Relaxed structures: ScMnAsO

Biaxial strain was applied to ScMnAsO in the (001) plane. Positive strain is tensile. Indices refer to the conventional cell of the ordered crystal (P4/nmm). The atoms and the rest of the lattice relaxed, so that the only stress is the imposed one.

ScMnAsO (P4/nmm), spin-polarized, relaxed in r2SCAN (our DFT code):
{"group": "P4/nmm", "origin": 2, "cell": {"a": 3.809, "c": 8.499}, "sites": [["As", "2c", 0.25, 0.25, 0.1884], ["Mn", "2a", 0.25, 0.75, 0], ["O", "2b", 0.25, 0.75, 0.5], ["Sc", "2c", 0.25, 0.25, 0.6091]]}

ScMnAsO (P4/nmm), spin-polarized, relaxed in rVV10 (VASP):
{"group": "P4/nmm", "origin": 2, "cell": {"a": 3.74, "c": 8.327}, "sites": [["As", "2c", 0.25, 0.25, 0.1828], ["Mn", "2a", 0.25, 0.75, 0], ["O", "2b", 0.25, 0.75, 0.5], ["Sc", "2c", 0.25, 0.25, 0.6209]]}

ScMnAsO (P4/nmm), spin-polarized, relaxed in r2SCAN+rVV10 (our DFT code):
{"group": "P4/nmm", "origin": 2, "cell": {"a": 3.79, "c": 8.294}, "sites": [["As", "2c", 0.25, 0.25, 0.1868], ["Mn", "2a", 0.25, 0.75, 0], ["O", "2b", 0.25, 0.75, 0.5], ["Sc", "2c", 0.25, 0.25, 0.6131]]}

ScMnAsO (P4/nmm), spin-polarized, relaxed in HSE06 (our DFT code):
{"group": "P4/nmm", "origin": 2, "cell": {"a": 3.867, "c": 8.684}, "sites": [["As", "2c", 0.25, 0.25, 0.1973], ["Mn", "2a", 0.25, 0.75, 0], ["O", "2b", 0.25, 0.75, 0.5], ["Sc", "2c", 0.25, 0.25, 0.6027]]}

ScMnAsO (P4/nmm), spin-polarized, relaxed in HISS (our DFT code) (doubtful):
{"group": "P4/nmm", "origin": 2, "cell": {"a": 3.873, "c": 8.69}, "sites": [["As", "2c", 0.25, 0.25, 0.1968], ["Mn", "2a", 0.25, 0.75, 0], ["O", "2b", 0.25, 0.75, 0.5], ["Sc", "2c", 0.25, 0.25, 0.6015]]}

ScMnAsO (P4/nmm), spin-polarized, relaxed in optB88-vdW (SIESTA):
{"group": "P4/nmm", "origin": 2, "cell": {"a": 3.715, "c": 8.234}, "sites": [["As", "2c", 0.25, 0.25, 0.1851], ["Mn", "2a", 0.25, 0.75, 0], ["O", "2b", 0.25, 0.75, 0.5], ["Sc", "2c", 0.25, 0.25, 0.6227]]}

ScMnAsO (P4/nmm), -0.5% biaxial strain in the (001) plane, spin-polarized, relaxed in r2SCAN (our DFT code):
{"group": "P4/nmm", "origin": 2, "cell": {"a": 3.79, "c": 8.534}, "sites": [["As", "2c", 0.25, 0.25, 0.1884], ["Mn", "2a", 0.25, 0.75, 0], ["O", "2b", 0.25, 0.75, 0.5], ["Sc", "2c", 0.25, 0.25, 0.6099]]}

ScMnAsO (P4/nmm), -0.5% biaxial strain in the (001) plane, spin-polarized, relaxed in PBEsol (our DFT code):
{"group": "P4/nmm", "origin": 2, "cell": {"a": 3.65, "c": 8.174}, "sites": [["As", "2c", 0.25, 0.25, 0.1828], ["Mn", "2a", 0.25, 0.75, 0], ["O", "2b", 0.25, 0.75, 0.5], ["Sc", "2c", 0.25, 0.25, 0.623]]}

ScMnAsO (P4/nmm), -0.5% biaxial strain in the (001) plane, spin-polarized, relaxed in r2SCAN+rVV10 (our DFT code):
{"group": "P4/nmm", "origin": 2, "cell": {"a": 3.771, "c": 8.33}, "sites": [["As", "2c", 0.25, 0.25, 0.1869], ["Mn", "2a", 0.25, 0.75, 0], ["O", "2b", 0.25, 0.75, 0.5], ["Sc", "2c", 0.25, 0.25, 0.6138]]}

ScMnAsO (P4/nmm), -0.5% biaxial strain in the (001) plane, spin-polarized, relaxed in HSE06 (our DFT code) (doubtful):
{"group": "P4/nmm", "origin": 2, "cell": {"a": 3.846, "c": 8.718}, "sites": [["As", "2c", 0.25, 0.25, 0.1975], ["Mn", "2a", 0.25, 0.75, 0], ["O", "2b", 0.25, 0.75, 0.5], ["Sc", "2c", 0.25, 0.25, 0.6037]]}

ScMnAsO (P4/nmm), +0.5% biaxial strain in the (001) plane, spin-polarized, relaxed in r2SCAN (our DFT code):
{"group": "P4/nmm", "origin": 2, "cell": {"a": 3.828, "c": 8.46}, "sites": [["As", "2c", 0.25, 0.25, 0.1883], ["Mn", "2a", 0.25, 0.75, 0], ["O", "2b", 0.25, 0.75, 0.5], ["Sc", "2c", 0.25, 0.25, 0.6083]]}

ScMnAsO (P4/nmm), +0.5% biaxial strain in the (001) plane, spin-polarized, relaxed in PBEsol (our DFT code):
{"group": "P4/nmm", "origin": 2, "cell": {"a": 3.687, "c": 8.082}, "sites": [["As", "2c", 0.25, 0.25, 0.1823], ["Mn", "2a", 0.25, 0.75, 0], ["O", "2b", 0.25, 0.75, 0.5], ["Sc", "2c", 0.25, 0.25, 0.6222]]}

ScMnAsO (P4/nmm), +0.5% biaxial strain in the (001) plane, spin-polarized, relaxed in r2SCAN+rVV10 (our DFT code):
{"group": "P4/nmm", "origin": 2, "cell": {"a": 3.809, "c": 8.262}, "sites": [["As", "2c", 0.25, 0.25, 0.1867], ["Mn", "2a", 0.25, 0.75, 0], ["O", "2b", 0.25, 0.75, 0.5], ["Sc", "2c", 0.25, 0.25, 0.6123]]}

ScMnAsO (P4/nmm), +0.5% biaxial strain in the (001) plane, spin-polarized, relaxed in HSE06 (our DFT code):
{"group": "P4/nmm", "origin": 2, "cell": {"a": 3.885, "c": 8.654}, "sites": [["As", "2c", 0.25, 0.25, 0.1972], ["Mn", "2a", 0.25, 0.75, 0], ["O", "2b", 0.25, 0.75, 0.5], ["Sc", "2c", 0.25, 0.25, 0.6017]]}

ScMnAsO (P4/nmm), +1% biaxial strain in the (001) plane, spin-polarized, relaxed in r2SCAN (our DFT code):
{"group": "P4/nmm", "origin": 2, "cell": {"a": 3.847, "c": 8.422}, "sites": [["As", "2c", 0.25, 0.25, 0.1882], ["Mn", "2a", 0.25, 0.75, 0], ["O", "2b", 0.25, 0.75, 0.5], ["Sc", "2c", 0.25, 0.25, 0.6074]]}

ScMnAsO (P4/nmm), +1% biaxial strain in the (001) plane, spin-polarized, relaxed in PBEsol (our DFT code):
{"group": "P4/nmm", "origin": 2, "cell": {"a": 3.705, "c": 8.035}, "sites": [["As", "2c", 0.25, 0.25, 0.1819], ["Mn", "2a", 0.25, 0.75, 0], ["O", "2b", 0.25, 0.75, 0.5], ["Sc", "2c", 0.25, 0.25, 0.6218]]}

ScMnAsO (P4/nmm), +1% biaxial strain in the (001) plane, spin-polarized, relaxed in rVV10 (VASP):
{"group": "P4/nmm", "origin": 2, "cell": {"a": 3.778, "c": 8.236}, "sites": [["As", "2c", 0.25, 0.25, 0.1821], ["Mn", "2a", 0.25, 0.75, 0], ["O", "2b", 0.25, 0.75, 0.5], ["Sc", "2c", 0.25, 0.25, 0.6199]]}

ScMnAsO (P4/nmm), +1% biaxial strain in the (001) plane, spin-polarized, relaxed in r2SCAN+rVV10 (our DFT code):
{"group": "P4/nmm", "origin": 2, "cell": {"a": 3.828, "c": 8.229}, "sites": [["As", "2c", 0.25, 0.25, 0.1866], ["Mn", "2a", 0.25, 0.75, 0], ["O", "2b", 0.25, 0.75, 0.5], ["Sc", "2c", 0.25, 0.25, 0.6114]]}

ScMnAsO (P4/nmm), +1% biaxial strain in the (001) plane, spin-polarized, relaxed in HSE06 (our DFT code):
{"group": "P4/nmm", "origin": 2, "cell": {"a": 3.904, "c": 8.62}, "sites": [["As", "2c", 0.25, 0.25, 0.197], ["Mn", "2a", 0.25, 0.75, 0], ["O", "2b", 0.25, 0.75, 0.5], ["Sc", "2c", 0.25, 0.25, 0.6006]]}

ScMnAsO (P4/nmm), +1% biaxial strain in the (001) plane, spin-polarized, relaxed in HISS (our DFT code):
{"group": "P4/nmm", "origin": 2, "cell": {"a": 3.911, "c": 8.628}, "sites": [["As", "2c", 0.25, 0.25, 0.1965], ["Mn", "2a", 0.25, 0.75, 0], ["O", "2b", 0.25, 0.75, 0.5], ["Sc", "2c", 0.25, 0.25, 0.5992]]}

ScMnAsO (P4/nmm), +1% biaxial strain in the (001) plane, spin-polarized, relaxed in optB88-vdW (SIESTA):
{"group": "P4/nmm", "origin": 2, "cell": {"a": 3.752, "c": 8.143}, "sites": [["As", "2c", 0.25, 0.25, 0.1845], ["Mn", "2a", 0.25, 0.75, 0], ["O", "2b", 0.25, 0.75, 0.5], ["Sc", "2c", 0.25, 0.25, 0.6219]]}

ScMnAsO (P4/nmm), +1% biaxial strain in the (001) plane, other dimensions held, spin-polarized, relaxed in r2SCAN (our DFT code):
{"group": "P4/nmm", "origin": 2, "cell": {"a": 3.847, "c": 8.485}, "sites": [["As", "2c", 0.25, 0.25, 0.1883], ["Mn", "2a", 0.25, 0.75, 0], ["O", "2b", 0.25, 0.75, 0.5], ["Sc", "2c", 0.25, 0.25, 0.6068]]}

ScMnAsO (P4/nmm), +1% biaxial strain in the (001) plane, other dimensions held, spin-polarized, relaxed in PBEsol (our DFT code):
{"group": "P4/nmm", "origin": 2, "cell": {"a": 3.705, "c": 8.128}, "sites": [["As", "2c", 0.25, 0.25, 0.181], ["Mn", "2a", 0.25, 0.75, 0], ["O", "2b", 0.25, 0.75, 0.5], ["Sc", "2c", 0.25, 0.25, 0.6209]]}

ScMnAsO (P4/nmm), +1% biaxial strain in the (001) plane, other dimensions held, spin-polarized, relaxed in r2SCAN+rVV10 (our DFT code):
{"group": "P4/nmm", "origin": 2, "cell": {"a": 3.828, "c": 8.297}, "sites": [["As", "2c", 0.25, 0.25, 0.1869], ["Mn", "2a", 0.25, 0.75, 0], ["O", "2b", 0.25, 0.75, 0.5], ["Sc", "2c", 0.25, 0.25, 0.6105]]}

ScMnAsO (P4/nmm), +1% biaxial strain in the (001) plane, other dimensions held, spin-polarized, relaxed in HSE06 (our DFT code):
{"group": "P4/nmm", "origin": 2, "cell": {"a": 3.904, "c": 8.688}, "sites": [["As", "2c", 0.25, 0.25, 0.1963], ["Mn", "2a", 0.25, 0.75, 0], ["O", "2b", 0.25, 0.75, 0.5], ["Sc", "2c", 0.25, 0.25, 0.6003]]}
